Relaxed structures from a DFT study of interstitial Mo in TiO2 (P42/mnm)

They can include metastable forms and reference structures, such as a clean host or a free molecule. Learned potentials proposed many of the starting structures, and made any amorphous part.

A periodic cell (MoO128Ti64, charge +1, atomic moments summing to 0.9 μB), relaxed in r2SCAN:
193
Lattice="-9.1927 -9.1927 0 9.1927 -9.1927 0 0 -9.1927 11.8124" pbc="T T T"
O 1.105 -16.728 0
O -1.374 -15.206 0.002
Ti 0.041 -13.807 0
O -3.219 -12.371 0
O 1.393 -12.376 0.003
O 5.981 -12.402 0
O -5.703 -10.847 0.001
O -1.397 -10.595 0.001
O 3.209 -10.597 0.001
O 7.756 -10.604 0.001
Ti -4.252 -9.312 -0.001
Mo -6.893 -9.189 0.002
Ti 4.602 -9.197 0.004
Ti 8.851 -9.073 0.003
O -3.157 -7.781 0.001
O 1.39 -7.787 0.002
O 5.996 -7.79 0.002
O -5.971 -6.034 0.002
O -1.383 -5.983 0.002
O 3.206 -6.008 0
Ti -4.605 -4.611 0.007
Ti 4.561 -4.578 0.003
O 1.377 -3.157 0
O -8.233 -9.982 1.399
O -5.555 -8.403 1.401
Ti -2.338 -16.03 1.485
Ti 2.272 -16.043 1.493
O -3.691 -14.674 1.469
O 0.929 -14.615 1.513
O -5.524 -12.961 1.511
O -0.902 -12.903 1.468
O 3.685 -12.902 1.478
Ti -6.872 -11.535 1.494
Ti -2.242 -11.537 1.488
Ti 2.302 -11.484 1.48
Ti 6.872 -11.536 1.496
O 0.907 -10.085 1.472
O 5.507 -10.089 1.478
O -0.903 -8.296 1.484
O 3.696 -8.299 1.471
Ti -2.259 -6.865 1.496
Ti 2.301 -6.897 1.477
O -3.684 -5.488 1.478
O 0.917 -5.482 1.474
O -0.908 -3.707 1.477
O -0.996 -17.498 1.562
O -3.598 -10.08 1.561
O 7.83 -10.622 2.94
Ti 0.008 -9.199 2.948
Ti 4.606 -9.187 2.94
O -3.23 -7.766 2.941
Ti 0.007 -18.4 3.003
O -3.226 -16.958 2.967
O 1.386 -16.982 2.953
O -1.401 -15.175 2.96
O 3.21 -15.195 2.972
Ti -4.594 -13.797 2.978
Ti 0 -13.776 2.98
Ti 4.586 -13.801 2.951
O -7.804 -12.384 2.971
O -3.193 -12.402 2.959
O 1.386 -12.367 2.962
O 5.986 -12.388 2.963
O -5.982 -10.596 2.952
O -1.365 -10.619 2.968
O 3.205 -10.592 2.953
Ti -4.603 -9.177 2.996
O 1.396 -7.793 2.951
O -1.384 -6.001 2.962
O 3.214 -6.018 2.962
Ti 0.019 -4.593 2.95
O 0.906 -19.284 4.444
O -0.897 -17.486 4.426
O 3.693 -17.486 4.442
Ti -2.299 -16.085 4.43
Ti 2.292 -16.082 4.441
O 0.899 -14.684 4.434
O 5.501 -14.685 4.429
O -5.493 -12.892 4.434
O 3.695 -12.889 4.427
O 8.291 -12.895 4.428
Ti -6.882 -11.494 4.442
Ti -2.301 -11.494 4.431
Ti 2.303 -11.491 4.426
Ti 6.909 -11.488 4.439
O -3.698 -10.091 4.426
O 0.911 -10.081 4.436
O 5.511 -10.086 4.421
O -0.911 -8.3 4.422
O 3.69 -8.305 4.433
Ti -2.308 -6.901 4.439
Ti 2.303 -6.898 4.425
O 0.906 -5.496 4.426
O -3.692 -14.689 4.451
O -0.902 -12.887 4.45
O -1.398 -19.778 5.906
Ti 0 -18.378 5.933
Ti 4.598 -18.392 5.929
O -3.197 -16.992 5.908
O 1.389 -16.983 5.908
O -5.996 -15.188 5.908
O -1.396 -15.192 5.915
O 3.196 -15.188 5.906
Ti -4.595 -13.789 5.923
Ti -0.002 -13.791 5.922
Ti 4.6 -13.787 5.892
O -7.791 -12.389 5.906
O -3.199 -12.385 5.915
O 1.402 -12.389 5.909
O 5.994 -12.385 5.9
O -5.984 -10.595 5.909
O -1.398 -10.584 5.909
O 3.209 -10.595 5.907
Ti 0 -9.186 5.885
Ti 4.599 -9.199 5.882
O -3.196 -7.8 5.906
O 1.39 -7.79 5.905
O -1.395 -6.001 5.9
Ti 0.001 -4.596 5.892
O -0.902 -22.081 7.364
Ti -2.296 -20.684 7.384
Ti 2.295 -20.679 7.389
O -3.697 -19.284 7.388
O 0.908 -19.272 7.382
O -5.5 -17.486 7.371
O -0.913 -17.492 7.393
O 3.688 -17.495 7.379
Ti -6.904 -16.082 7.372
Ti -2.311 -16.09 7.375
Ti 2.295 -16.087 7.387
Ti 6.9 -16.084 7.383
O -8.294 -14.685 7.38
O -3.693 -14.683 7.387
O 0.904 -14.688 7.388
O 5.501 -14.691 7.364
O -5.501 -12.889 7.389
O -0.902 -12.893 7.386
O 3.699 -12.893 7.381
Ti -2.286 -11.484 7.376
Ti 2.307 -11.495 7.372
O -3.683 -10.085 7.392
O 0.906 -10.091 7.373
O -0.896 -8.294 7.389
Ti -0.001 -22.972 8.837
O -1.368 -19.812 8.847
Ti -4.603 -18.371 8.812
O 5.964 -16.959 8.847
O -5.983 -15.194 8.844
Ti 4.598 -13.802 8.834
O 1.388 -12.383 8.844
Ti 0.011 -9.206 8.819
O -3.194 -21.595 8.855
O 1.385 -21.559 8.852
O 3.202 -19.784 8.863
Ti -0.008 -18.39 8.875
Ti 4.59 -18.378 8.866
O -7.805 -16.981 8.863
O -3.231 -16.955 8.874
O 1.393 -16.985 8.862
O -1.388 -15.19 8.851
O 3.212 -15.21 8.852
O 7.791 -15.176 8.856
Ti -4.613 -13.792 8.864
Ti 0.01 -13.778 8.863
O -3.21 -12.384 8.852
O -1.365 -10.619 8.874
O 3.212 -10.596 8.863
O 0.931 -23.808 10.303
O -0.902 -22.096 10.346
O 3.682 -22.095 10.34
Ti -2.255 -20.741 10.328
Ti 2.298 -20.68 10.337
O -3.598 -19.273 10.252
O 0.903 -19.279 10.344
O 5.501 -19.281 10.331
O -0.909 -17.488 10.336
O 3.692 -17.492 10.342
O 8.196 -17.499 10.254
Ti 2.297 -16.093 10.335
Ti -6.915 -16.043 10.321
Ti -2.276 -16.043 10.317
Ti 6.842 -16.04 10.326
O -3.687 -14.678 10.337
O 0.914 -14.674 10.337
O 5.5 -14.675 10.346
O 3.669 -12.962 10.303
O -0.911 -12.897 10.336
Ti -2.334 -11.518 10.317
Ti 2.325 -11.538 10.319
O -5.553 -17.596 10.415
O 0.963 -9.981 10.415
Ti -0.004 -18.38 11.811
Ti 0.01 -13.773 11.808

A periodic cell (MoO128Ti64, charge +3, atomic moments summing to 2.8 μB), relaxed in r2SCAN:
193
Lattice="-9.1927 -9.1927 0 9.1927 -9.1927 0 0 -9.1927 11.8124" pbc="T T T"
O 1.168 -16.768 0
O -1.372 -15.202 0.001
O 1.389 -12.378 -0.001
O 7.752 -10.61 -0.001
Mo -6.894 -9.193 -0.001
Ti 4.606 -9.202 0.001
Ti 8.79 -9.099 0.002
O -3.155 -7.775 -0.001
O 1.391 -7.79 0
O 6.017 -7.804 0
O -5.973 -6.012 0
O -1.387 -5.99 0
Ti -4.583 -4.585 0.001
Ti 4.599 -4.613 0
O -8.216 -9.979 1.368
O -5.575 -8.406 1.368
Ti -2.329 -16.032 1.484
Ti 2.279 -15.921 1.532
O -3.691 -14.682 1.468
O 0.924 -14.612 1.504
O -5.518 -12.966 1.503
O -0.904 -12.897 1.469
O 3.688 -12.897 1.478
Ti -6.874 -11.658 1.528
Ti -2.248 -11.531 1.488
Ti 2.301 -11.478 1.473
Ti 6.875 -11.54 1.513
O 0.898 -10.088 1.467
O 5.506 -10.096 1.479
O -0.907 -8.291 1.482
O 3.7 -8.297 1.466
Ti -2.264 -6.856 1.51
Ti 2.301 -6.901 1.473
O -3.682 -5.483 1.475
O 0.911 -5.488 1.478
O -0.912 -3.712 1.477
O -0.98 -17.495 1.56
O -3.617 -10.083 1.556
O 1.405 -16.967 2.929
Ti 4.61 -13.772 2.948
O -6 -10.611 2.927
O 3.2 -10.59 2.949
O 7.84 -10.617 2.934
Ti 0.004 -9.197 2.94
Ti 4.609 -9.185 2.934
O -3.241 -7.769 2.935
O 1.398 -7.795 2.949
Ti 0.048 -18.393 2.997
O -3.218 -16.962 2.963
O -1.399 -15.171 2.954
O 3.219 -15.185 2.974
Ti -4.574 -13.818 3.006
Ti -0.015 -13.758 3.008
O -7.813 -12.394 2.972
O -3.197 -12.406 2.953
O 1.382 -12.37 2.956
O 5.992 -12.383 2.968
O -1.377 -10.616 2.963
Ti -4.638 -9.18 2.991
O -1.394 -6.003 2.968
O 3.216 -6.015 2.957
Ti -0.006 -4.619 2.951
O 0.916 -19.281 4.439
O -0.881 -17.486 4.412
O 3.682 -17.49 4.437
Ti -2.277 -16.094 4.42
O 0.898 -14.684 4.427
O 5.5 -14.685 4.428
O -5.492 -12.895 4.426
O 3.694 -12.887 4.422
O 8.291 -12.894 4.428
Ti -2.324 -11.489 4.422
Ti 2.292 -11.49 4.408
O -3.716 -10.092 4.411
O 0.907 -10.081 4.434
O 5.511 -10.086 4.42
O -0.913 -8.3 4.421
O 3.691 -8.304 4.434
Ti -2.327 -6.919 4.45
Ti 2.312 -6.898 4.411
O 0.905 -5.498 4.422
Ti 2.281 -16.095 4.469
O -3.688 -14.692 4.452
O -0.908 -12.886 4.451
Ti -6.868 -11.481 4.463
Ti 6.928 -11.47 4.45
O -1.399 -19.773 5.911
Ti -0.006 -18.377 5.94
Ti 4.602 -18.393 5.937
O -3.197 -16.998 5.899
O 1.388 -16.982 5.909
O -5.999 -15.189 5.908
O -1.398 -15.197 5.914
O 3.195 -15.188 5.904
Ti -4.599 -13.785 5.933
Ti -0.004 -13.798 5.933
Ti 4.6 -13.781 5.877
O -7.789 -12.389 5.902
O -3.201 -12.38 5.913
O 1.401 -12.39 5.906
O 5.995 -12.381 5.896
O -5.984 -10.597 5.909
O -1.4 -10.579 5.899
O 3.208 -10.597 5.901
Ti -0.005 -9.185 5.873
Ti 4.603 -9.202 5.87
O -3.196 -7.807 5.911
O 1.388 -7.788 5.902
O -1.395 -6.005 5.897
Ti 0.004 -4.6 5.877
Ti -6.92 -16.096 7.347
Ti 2.315 -11.483 7.341
O -0.907 -22.078 7.359
Ti -2.318 -20.677 7.39
Ti 2.284 -20.68 7.399
O -3.715 -19.285 7.398
O 0.906 -19.274 7.377
O -5.512 -17.49 7.372
O -0.915 -17.493 7.39
O 3.69 -17.496 7.376
Ti -2.332 -16.108 7.36
Ti 2.304 -16.088 7.402
Ti 6.921 -16.09 7.388
O -8.296 -14.683 7.385
O -3.695 -14.684 7.383
O 0.902 -14.691 7.388
O 5.505 -14.693 7.359
O -5.501 -12.887 7.388
O -0.904 -12.893 7.383
O 3.699 -12.895 7.383
Ti -2.268 -11.466 7.36
O -3.683 -10.086 7.389
O 0.914 -10.088 7.373
O -0.88 -8.293 7.399
Ti -0.021 -22.953 8.804
O -1.377 -19.809 8.847
Ti -4.645 -18.379 8.813
O 5.975 -16.963 8.847
O -5.975 -15.185 8.838
O -1.396 -15.195 8.842
Ti 4.611 -13.82 8.802
O -3.202 -12.382 8.842
O 1.377 -12.394 8.836
Ti 0.043 -9.205 8.82
O -3.197 -21.6 8.856
O 1.381 -21.563 8.854
O 3.199 -19.783 8.861
Ti -0.012 -18.393 8.876
Ti 4.593 -18.381 8.87
O -7.788 -16.967 8.883
O -3.243 -16.961 8.877
O 1.397 -16.988 8.861
O 3.214 -15.208 8.854
O 7.794 -15.172 8.857
Ti -4.59 -13.766 8.859
Ti -0.014 -13.807 8.862
O -1.355 -10.616 8.875
O 3.192 -10.611 8.882
O 0.923 -23.805 10.308
O -0.904 -22.089 10.342
O 3.686 -22.09 10.332
Ti -2.267 -20.74 10.325
Ti 2.296 -20.677 10.337
O -3.615 -19.276 10.251
O 0.896 -19.281 10.344
O 5.504 -19.287 10.328
O -0.909 -17.483 10.331
O 3.7 -17.49 10.343
O 8.214 -17.496 10.254
Ti 2.295 -16.1 10.338
Ti -2.279 -16.039 10.297
Ti 6.846 -16.047 10.321
Ti -6.913 -15.919 10.283
O -3.684 -14.674 10.334
O 0.909 -14.68 10.333
O 5.501 -14.682 10.341
O 3.673 -12.966 10.307
O -0.914 -12.902 10.335
Ti 2.317 -11.659 10.279
Ti -2.332 -11.528 10.299
O -5.573 -17.6 10.443
O 0.979 -9.979 10.442
Ti -0.001 -22.966 11.811
O -3.224 -21.569 11.809
O 5.984 -21.588 11.81
O -5.764 -20.003 11.81
O -1.42 -19.774 11.81
O 3.206 -19.788 11.81
Ti -4.193 -18.479 11.808
Ti -0.009 -18.376 11.81
O 3.208 -15.2 11.811
Ti -0.013 -13.8 11.809
O 1.377 -12.374 11.81

A periodic cell (MoO128Ti64, charge +5, atomic moments summing to 0.9 μB), relaxed in r2SCAN:
193
Lattice="-9.1927 -9.1927 0 9.1927 -9.1927 0 0 -9.1927 11.8124" pbc="T T T"
Ti 4.57 -13.758 0.001
O -1.293 -10.726 0.001
O -6.038 -10.568 0
Ti 0.38 -9.251 0
Mo -4.958 -9.04 0.002
O 1.401 -7.754 -0.001
O 5.979 -7.782 -0.001
O -3.366 -7.595 0
O -5.97 -6.019 0
O -1.381 -5.984 -0.001
O 3.192 -5.996 0
Ti 0.016 -4.551 0.003
Ti 0.003 -0.004 0
O -3.587 -9.971 1.327
O -1.07 -8.418 1.327
O -0.894 -17.474 1.464
Ti -2.303 -16.085 1.466
Ti 2.195 -15.968 1.482
O -3.699 -14.676 1.486
O 0.882 -14.66 1.46
O -5.521 -12.9 1.471
O -0.935 -12.933 1.501
O 3.673 -12.89 1.467
Ti -2.33 -11.686 1.546
Ti -6.92 -11.532 1.531
Ti 2.339 -11.511 1.487
Ti 6.884 -11.464 1.462
O -8.29 -10.089 1.479
O 0.928 -10.079 1.542
O 5.48 -10.082 1.459
O -5.539 -8.322 1.545
O 3.671 -8.281 1.478
Ti 2.307 -6.844 1.52
O 0.909 -5.463 1.474
O -3.685 -5.423 1.494
O -0.912 -3.69 1.479
Ti -2.299 -6.675 1.555
Ti 0.006 -18.375 2.926
O -3.204 -16.982 2.945
O 1.393 -16.963 2.947
O 3.196 -15.179 2.94
O 1.382 -12.397 2.947
O 5.971 -12.368 2.948
O -5.938 -10.604 2.927
O -1.434 -10.612 2.93
O 7.786 -10.581 2.946
Ti 4.597 -9.189 2.909
O -3.198 -7.763 2.926
O 1.327 -7.766 2.929
Ti 0.015 -4.55 2.94
O -1.39 -15.191 2.951
Ti -4.635 -13.817 2.951
Ti 0.008 -13.803 3.029
Ti 4.576 -13.748 3.011
O -7.8 -12.366 2.973
O -3.254 -12.377 2.981
O 3.197 -10.604 2.955
Ti -0.078 -9.207 3.006
O -1.367 -5.987 2.982
O 3.181 -6 2.972
Ti -4.507 -9.204 3.08
O 0.911 -19.268 4.419
O -0.909 -17.485 4.429
O 3.719 -17.491 4.41
Ti -2.291 -16.078 4.4
Ti 2.323 -16.086 4.416
O -3.703 -14.683 4.42
O 0.904 -14.686 4.442
O 5.485 -14.677 4.421
O -5.513 -12.89 4.436
O -0.907 -12.891 4.428
O 3.673 -12.884 4.443
O 8.286 -12.883 4.422
Ti 2.257 -11.494 4.416
Ti 6.883 -11.487 4.393
O 0.858 -10.086 4.4
O 5.49 -10.077 4.421
O -0.934 -8.297 4.436
O 3.67 -8.292 4.405
Ti 2.233 -6.928 4.444
O 0.9 -5.483 4.426
Ti -2.266 -11.495 4.486
Ti -6.853 -11.449 4.461
O -3.673 -10.084 4.465
Ti -2.326 -6.895 4.49
Ti 4.572 -9.172 5.815
O 1.387 -21.56 5.896
O -1.394 -19.788 5.892
O 3.189 -19.76 5.922
Ti -0.006 -18.382 5.856
O -3.22 -16.972 5.893
O 1.391 -16.995 5.892
O 5.974 -16.973 5.916
O -5.999 -15.205 5.9
O -1.408 -15.182 5.905
O 3.192 -15.203 5.91
O 7.786 -15.182 5.905
Ti -4.606 -13.8 5.874
Ti 4.579 -13.799 5.936
O -3.203 -12.387 5.91
O 1.386 -12.367 5.912
O 5.99 -12.387 5.897
O -1.397 -10.595 5.916
O 3.187 -10.567 5.888
Ti -0.007 -9.191 5.95
O 1.394 -7.807 5.917
Ti 0.009 -4.587 5.858
Ti 4.578 -18.363 5.991
Ti 0 -13.788 5.95
Ti -2.272 -20.693 7.311
O -3.672 -19.278 7.343
Ti -2.337 -16.096 7.327
O -0.905 -22.087 7.379
Ti 2.266 -20.679 7.397
O 0.86 -19.277 7.408
O -5.469 -17.494 7.401
O -0.934 -17.492 7.372
O 3.669 -17.485 7.4
Ti -6.863 -16.084 7.388
Ti 2.234 -16.114 7.359
Ti 6.894 -16.08 7.413
O -8.285 -14.689 7.366
O -3.708 -14.678 7.39
O 0.899 -14.674 7.382
O 5.488 -14.683 7.388
O -5.521 -12.884 7.365
O -0.909 -12.88 7.388
O 3.679 -12.889 7.374
Ti -2.327 -11.481 7.408
Ti 2.336 -11.443 7.35
O -3.703 -10.076 7.388
O 0.908 -10.077 7.39
O -0.91 -8.293 7.38
Ti -4.507 -18.404 8.731
Ti 0.003 -23.007 8.776
O -3.252 -21.572 8.824
Ti -0.083 -18.411 8.8
O -1.367 -15.176 8.826
O 3.181 -15.193 8.837
Ti -4.629 -13.748 8.801
O 1.392 -12.365 8.838
O 1.382 -21.591 8.86
O -1.432 -19.807 8.876
O 3.193 -19.796 8.854
Ti 4.566 -18.384 8.904
O -7.8 -16.967 8.863
O -3.197 -16.953 8.884
O 1.327 -16.958 8.88
O 5.987 -16.983 8.861
O -5.997 -15.182 8.87
O 7.803 -15.192 8.858
Ti 4.551 -13.817 8.86
Ti 0.005 -13.728 8.861
O -3.225 -12.367 8.859
O -1.409 -10.582 8.863
O 3.255 -10.601 8.879
Ti -0.011 -9.188 8.88
O 0.883 -23.856 10.348
O -0.933 -22.127 10.304
O 3.671 -22.083 10.343
Ti -2.328 -20.883 10.257
Ti 2.311 -20.726 10.333
O 0.926 -19.273 10.269
O 5.476 -19.274 10.348
O -5.532 -17.518 10.269
O 3.668 -17.473 10.334
O 8.296 -17.474 10.345
Ti 6.881 -16.095 10.34
Ti -7.012 -15.985 10.319
Ti 2.279 -16.027 10.283
Ti -2.297 -15.854 10.256
O 0.908 -14.655 10.333
O 5.491 -14.678 10.323
O -3.686 -14.613 10.315
O -0.915 -12.883 10.329
O 3.672 -12.899 10.338
Ti -2.315 -11.47 10.342
Ti 2.262 -11.526 10.283
O 0.903 -10.089 10.329
O -3.58 -19.167 10.476
O -1.07 -17.608 10.48
O -1.404 -24.367 11.809
Ti -0.048 -22.941 11.81
O -3.228 -21.583 11.809
O 1.352 -21.561 11.809
O 5.977 -21.568 11.811
O 3.153 -19.759 11.81
O 7.793 -19.778 11.809
Ti -2.3 -18.361 11.798
Ti 4.565 -18.352 11.805
O -7.753 -17.001 11.811
Ti 4.555 -13.826 11.808
O 1.396 -12.376 11.808

A periodic cell (MoO52Ti26, charge +6), relaxed in r2SCAN:
79
Lattice="9.1927 0 -2.9531 0 4.5963 -8.8593 4.5963 9.1927 0" pbc="T T T"
Ti 6.806 7.059 -10.391
O 10.011 8.356 -10.388
Ti 11.409 11.215 -10.36
O 8.21 10.128 -10.305
O 10.188 12.936 -10.289
O 8.069 5.348 -10.208
Ti 6.576 4.487 -8.895
Ti 9.458 4.649 -8.875
Mo 3.424 5.08 -8.857
O 1.717 5.785 -8.862
O 5.749 6.146 -8.864
O 10.584 6.097 -8.918
O 3.191 7.759 -8.88
O 7.755 7.78 -8.873
Ti 4.615 9.235 -8.88
O 12.405 12.254 -8.873
O 7.761 12.532 -8.853
Ti 9.078 9.189 -8.832
O 10.539 10.537 -8.834
O 5.972 10.623 -8.847
O 8.062 5.374 -7.543
O 0.895 3.71 -7.416
O 5.622 3.769 -7.448
O 10.047 8.31 -7.39
O 5.479 8.355 -7.363
O 3.64 10.023 -7.395
O 8.244 10.107 -7.382
Ti 11.5 6.915 -7.309
Ti 6.829 7.033 -7.343
Ti 2.249 7.254 -7.279
O 12.898 10.072 -7.325
Ti 11.498 11.287 -7.334
Ti 6.816 11.406 -7.303
O 3.706 5.689 -7.204
Ti 9.008 4.572 -6.009
O 3.212 3.201 -5.949
O 7.762 3.161 -5.906
Ti 4.719 4.521 -5.872
O 5.986 6.038 -5.902
O 10.514 6.01 -5.949
O 7.78 7.816 -5.922
Ti 9.207 9.185 -5.935
O 5.949 10.636 -5.877
O 10.546 10.59 -5.867
O 3.155 7.914 -5.836
Ti 4.609 9.195 -5.841
O 3.696 5.516 -4.49
O 8.211 5.532 -4.473
Ti 11.424 6.828 -4.502
Ti 6.887 6.956 -4.465
O 8.313 0.921 -4.361
Ti 2.404 2.255 -4.443
Ti 6.888 2.258 -4.398
O 5.484 3.715 -4.4
O 0.88 3.752 -4.414
O 9.965 3.752 -4.436
O 5.503 8.343 -4.406
O 10.074 8.287 -4.448
O 8.287 10.085 -4.412
O 5.986 1.4 -2.951
O 7.756 3.22 -2.951
O 3.129 3.306 -3.007
Ti 4.516 4.704 -2.999
Ti 9.014 4.72 -2.985
O 5.938 6.042 -2.982
O 10.478 5.994 -2.992
Ti 9.269 9.104 -2.997
O 1.397 1.455 -2.926
O 12.322 7.698 -2.947
O 3.174 7.782 -2.932
O 7.79 7.809 -2.9
Ti 13.527 9.02 -2.904
Ti 4.679 9.241 -2.865
O 3.702 1.085 -1.657
Ti 2.167 2.613 -1.592
Ti 6.778 6.849 -1.569
O 5.461 3.767 -1.514
O 3.63 5.481 -1.465
O 5.445 8.278 -1.423

A periodic cell (MoO52Ti26, charge +5, atomic moments summing to 0.9 μB), relaxed in r2SCAN:
79
Lattice="9.1927 0 -2.9531 0 4.5963 -8.8593 4.5963 9.1927 0" pbc="T T T"
O 8.287 5.497 -10.356
O 8.273 10.069 -10.384
Ti 11.391 11.54 -10.395
O 10.133 12.984 -10.369
Ti 6.979 6.898 -10.293
O 10.199 8.357 -10.261
Ti 4.547 4.539 -8.881
Ti 9.115 4.668 -8.881
O 10.544 6.075 -8.851
Ti 9.108 9.225 -8.912
O 5.967 10.64 -8.929
O 10.56 10.678 -8.899
O 7.795 12.389 -8.931
O 12.406 12.409 -8.921
O 5.989 6.024 -8.832
O 1.405 6.057 -8.833
O 3.262 7.765 -8.824
O 7.819 7.789 -8.806
Ti 4.655 9.173 -8.821
Ti 6.792 11.546 -7.466
Ti 11.508 11.538 -7.494
O 5.528 3.728 -7.414
O 0.93 3.769 -7.381
O 3.657 5.428 -7.382
Ti 6.784 6.839 -7.39
Ti 11.245 6.995 -7.389
O 10.131 8.446 -7.365
O 3.622 10.081 -7.441
O 12.818 10.126 -7.388
O 8.256 10.161 -7.439
O 8.261 5.48 -7.338
Ti 2.42 6.846 -7.345
O 5.537 8.363 -7.342
Ti 4.569 4.413 -5.952
Ti 9.24 4.458 -5.976
Ti 4.523 9.375 -5.951
Ti 9.23 9.57 -5.991
O 3.211 3.139 -5.934
O 7.873 3.18 -5.921
O 5.828 6.051 -5.901
O 7.955 7.832 -5.898
O 5.934 10.682 -5.947
O 10.608 10.737 -5.908
O 10.378 6.197 -5.785
O 3.368 7.691 -5.777
Mo 8.808 7.048 -4.561
Ti 2.267 2.301 -4.458
O 0.961 3.759 -4.473
Ti 11.826 6.906 -4.456
O 10.193 8.424 -4.462
Ti 7.006 2.387 -4.415
O 5.548 3.71 -4.442
O 10.214 3.748 -4.442
O 3.67 5.438 -4.418
Ti 5.014 6.812 -4.421
O 5.559 8.544 -4.45
O 8.275 10.125 -4.433
O 12.851 10.081 -4.411
O 8.259 5.304 -4.347
O 10.438 6.168 -3.105
O 3.415 7.665 -3.091
O 6.009 1.511 -2.95
O 3.232 3.142 -2.972
O 5.827 6.038 -2.958
O 7.974 7.754 -3.012
O 12.474 7.772 -2.959
O 1.362 1.505 -2.941
O 7.903 3.162 -2.92
Ti 4.629 4.377 -2.912
Ti 9.347 4.45 -2.901
Ti 4.622 9.395 -2.933
Ti 9.259 9.43 -2.926
Ti 6.915 6.884 -1.577
O 3.697 0.919 -1.467
O 3.662 5.406 -1.483
O 5.554 8.375 -1.528
Ti 2.339 2.333 -1.421
O 5.559 3.702 -1.444
Ti 0.103 0.013 -0.03
